Orthorhombic BaAgGa2 from first principles

BaAgGa2 was derived from BaCuGa2 (Cmcm) by replacing Cu by Ag.

How was it computed?
Structure relaxed by r2SCAN in a DFT program. Relaxed separately: the hybrid HSE12s, PBEsol and the machine-learned potential PET-OMAD-S.

Computing times, on virtual CPUs of a shared AMD EPYC server
Method | k-points | One run
r2SCAN | 10×10×5 | 2.3 min on 1 CPU
PBEsol | 10×10×5 | 86 s on 1 CPU
r2SCAN+SOC | 10×10×5 | 3.3 min on 4 CPUs
HSE12s | 8×8×4 | 75 s on 8 CPUs
PET-OMAD-S | n/a | under 1 s on 1 CPU
One run is the wall time to compute the 8-atom cell from scratch, at fixed geometry with those k-points, plus any analysis of its bands, orbitals and charges, which differs between methods.

r2SCAN: This metal's shear constants change too much with the k-mesh or smearing to give. HSE12s tends to make a metal's bands too wide and its moments too large, so a GGA is often nearer to measurement. HSE12s is a refit of the screened hybrid HSE06, with more exact exchange of half the range. The density of states is a broadened average over interpolated bands, and can be 20% or more from the value at the Fermi level itself.

Where are the atoms?
The crystal is orthorhombic (Cmcm). Its primitive cell in POSCAR format:
BaAgGa2
1.0
2.1993 -6.2494 0
2.1993 6.2494 0
0 0 7.3491
Ag Ga Ba
2 4 2
Direct
0.2259 0.7741 0.25
0.7741 0.2259 0.75
0.6705 0.3295 0.0659
0.3295 0.6705 0.9342
0.3295 0.6705 0.5658
0.6705 0.3295 0.4342
0.9486 0.0514 0.25
0.0514 0.9486 0.75

What is known of its stability?
At 0 K, PBEsol finds no imaginary vibration at the zone centre.

What does the calculation predict?
Property | r2SCAN | HSE12s | PBEsol | PET-OMAD-S
Formation energy (eV/atom) | −0.366 | n/a | −0.359 | −0.335
Volume per atom (Å³) | 25.25 | 25.80 | 24.22 | 24.08
Bulk modulus (GPa) | 45 | n/a | 46 | 43
Density of states at E_F (states/eV per atom) | 0.45 | 0.43 | 0.46 | n/a
Highest phonon at Γ (cm⁻¹) | n/a | n/a | 184 | 176

It has no band gap in r2SCAN, and the states at the Fermi level are mainly Ga p. It has none in HSE12s either.